NiPtCu6 (Fm-3m)

NiPtCu6 was modelled from AuCu3 (Pm-3m) by replacing Au by Pt, then replacing 50% of the Pt by Pd in an ordered pattern, then replacing Pd by Ni.

How was it computed?
The DFT code relaxed the cell in PBE, with the DFT code's soft PAW datasets, plane waves to 420 eV, Gaussian smearing of 0.1 eV. A copy was also relaxed with the machine-learned potential PET-OMat-S and r2SCAN.

Computing times, on virtual CPUs of a shared Intel Xeon (Granite Rapids) server
Method | k-points | One run
PBE | 10×10×10 | 51 s on 1 CPU
r2SCAN | 10×10×10 | 32 s on 1 CPU
PET-OMat-S | n/a | under 1 s on 1 CPU
One run is the wall time to compute the 8-atom cell from scratch, at fixed geometry with those k-points, plus any analysis of its bands, orbitals and charges, which differs between methods.

The density of states is a broadened average over interpolated bands, and can be 20% or more from the value at the Fermi level itself. The properties listed below are for a state with no moment on Ni.

Where are the atoms?
The crystal is cubic (Fm-3m). Its primitive cell in extended XYZ format, in Å:
8
Lattice="3.6712 0 3.6712 0 3.6712 3.6712 0 -3.6712 3.6712" pbc="T T T"
Cu 0 1.836 1.836
Cu 0 -1.836 1.836
Cu 1.836 -1.836 3.671
Cu 1.836 1.836 3.671
Cu 1.836 0 1.836
Cu 1.836 0 5.507
Ni 0 0 0
Pt 0 0 3.671

What does the calculation predict?
Formation energy (eV/atom): PBE gives −0.048, PET-OMat-S gives −0.057, r2SCAN gives −0.047
Volume per atom (Å³): PBE gives 12.37, PET-OMat-S gives 12.23, r2SCAN gives 11.90
Bulk modulus (GPa): PBE gives 162, PET-OMat-S gives 157, r2SCAN gives 184
Density of states at E_F (states/eV per atom): PBE gives 0.51, r2SCAN gives 0.46
Shear modulus (GPa): PBE gives 52, PET-OMat-S gives 58, r2SCAN gives 58
Highest phonon at Γ (cm⁻¹): PBE gives 256, PET-OMat-S gives 259, r2SCAN gives 272

It has no band gap in PBE, and the states at the Fermi level are mainly Ni d and Cu d.

What is known of its stability?
At 0 K, PBE finds no imaginary vibration at the zone centre.